Computed properties of PbCdSb4O12 (P-31m)

This crystal was modelled from BaCaSb4O12 (P-31m; itself made from CaSb2O6 by substitution) by replacing Ba by Pb, then replacing Ca by Cd.

How was it computed?
Structure relaxed by PBEsol in the program GPAW. Also run on that structure: the hybrid HSE06@PBE (GPAW). Relaxed separately: the machine-learned potential SevenNet-l3i5.

Computing times, on virtual CPUs of a shared server
Method | k-points | One run
PBEsol (GPAW) | 5×5×2 | 3.8 min on 6 CPUs
rSCAN (VASP) | 5×5×2 | not given
HSE06@PBE (GPAW) | 3×3×1 | 2.7 min on 4 CPUs
SevenNet-l3i5 | n/a | 1.2 s on 1 CPU
One run is the wall time to compute the 18-atom cell from scratch, at fixed geometry with those k-points, plus any analysis of its bands, orbitals and charges, which differs between methods.

The HSE06@PBE k-mesh misses a band edge, which was reached by a step of 0.65 eV along the PBEsol bands. Spin-orbit coupling is left out of the properties listed below, though the crystal holds Pb.

Where are the atoms?
data_PbCdSb4O12
_symmetry_space_group_name_H-M 'P-31m'
_symmetry_Int_Tables_number 162
_cell_length_a 5.288
_cell_length_b 5.288
_cell_length_c 10.161
_cell_angle_alpha 90
_cell_angle_beta 90
_cell_angle_gamma 120
loop_
_atom_site_label
_atom_site_fract_x
_atom_site_fract_y
_atom_site_fract_z
O1 0 0.363 0.6297
O2 0 0.3806 0.1543
Cd1 0 0 0.5
Sb1 0.3333 0.6667 0.2642
Pb1 0 0 0

What does the calculation predict?
Property | Method and value
Band gap (eV) | PBEsol gives 1.77, HSE06@PBE gives 2.97
Formation energy (eV/atom) | PBEsol gives −1.459, SevenNet-l3i5 gives −1.409
Volume per atom (Å³) | PBEsol gives 13.67, SevenNet-l3i5 gives 14.37
Bulk modulus (GPa) | SevenNet-l3i5 gives 97
Harmonic-mean electron mass (m_e) | PBEsol gives 0.320
Harmonic-mean hole mass (m_e) | PBEsol gives 1.40

In PBEsol the gap is indirect; the valence edge is mainly O p and Pb s; the conduction edge is mainly Sb s, O s and O p.

What is known of its stability?
At 0 K, SevenNet-l3i5 finds no imaginary vibration in a supercell of 72 atoms.